Crystal record: PdNi3Cu3Al (R3m)

PdNi3Cu3Al was built from PtNi3Cu3Al (R3m; itself made from Cu3Al by substitution) by replacing Pt by Rh, then replacing Rh by Pd.

How was it computed?
We optimised the atoms and lattice with plane-wave r2SCAN in our DFT code, keeping the symmetry. For comparison we relaxed it with the hybrid HSE06 (our DFT code) and the machine-learned potential MACE-MPA-0.

Computing times, on virtual CPUs of a shared AMD EPYC server
Method | k-points | One run
r2SCAN (our DFT code) | 10×10×10 | 2.2 min on 1 CPU
rMS-RPBEl (VASP) | 10×10×10 | not given
r2SCAN (our DFT code, second run) | 10×10×10 | 87 s on 1 CPU
HSE06 (our DFT code) | 8×8×8 | 71 s on 8 CPUs
MACE-MPA-0 | n/a | under 1 s on 1 CPU
One run is the wall time to compute the 8-atom cell from scratch, at fixed geometry with those k-points, plus any analysis of its bands, orbitals and charges, which differs between methods.

A machine-learned potential finds that this structure, once disturbed, distorts and gains at least 50 meV per atom. The properties listed below are for a state with no moment on Ni. HSE06 tends to make a metal's bands too wide and its moments too large, so a GGA is often nearer to measurement. The density of states is a broadened average over interpolated bands, and can be 20% or more from the value at the Fermi level itself.

Where are the atoms?
The crystal is trigonal (R3m). Its primitive cell in POSCAR format:
PdNi3Cu3Al
1.0
2.022 3.5023 0
-2.022 3.5023 0
0 -2.3349 6.6377
Al Ni Cu Pd
1 3 3 1
Direct
0.9955 0.9955 0.9865
0.2496 0.2496 0.7487
0.6281 0.6281 0.8842
0.8791 0.8791 0.6372
0.7518 0.7518 0.2555
0.1219 0.1219 0.3656
0.3723 0.3723 0.1169
0.5018 0.5018 0.5054

What does the calculation predict?
Property | Method and value
Formation energy (eV/atom) | r2SCAN gives −0.110, HSE06 gives −0.098, MACE-MPA-0 gives −0.125
Volume per atom (Å³) | r2SCAN gives 11.75, HSE06 gives 11.95, MACE-MPA-0 gives 12.17
Density of states at E_F (states/eV per atom) | r2SCAN gives 0.56, HSE06 gives 0.36

It has no band gap in r2SCAN, and the states at the Fermi level are mainly Ni d. It has none in HSE06 either. r2SCAN in the program GPAW has no result, as it didn't converge within the allowed steps.

What is known of its stability?
At 0 K, MACE-MPA-0 finds almost no stiffness against one strain.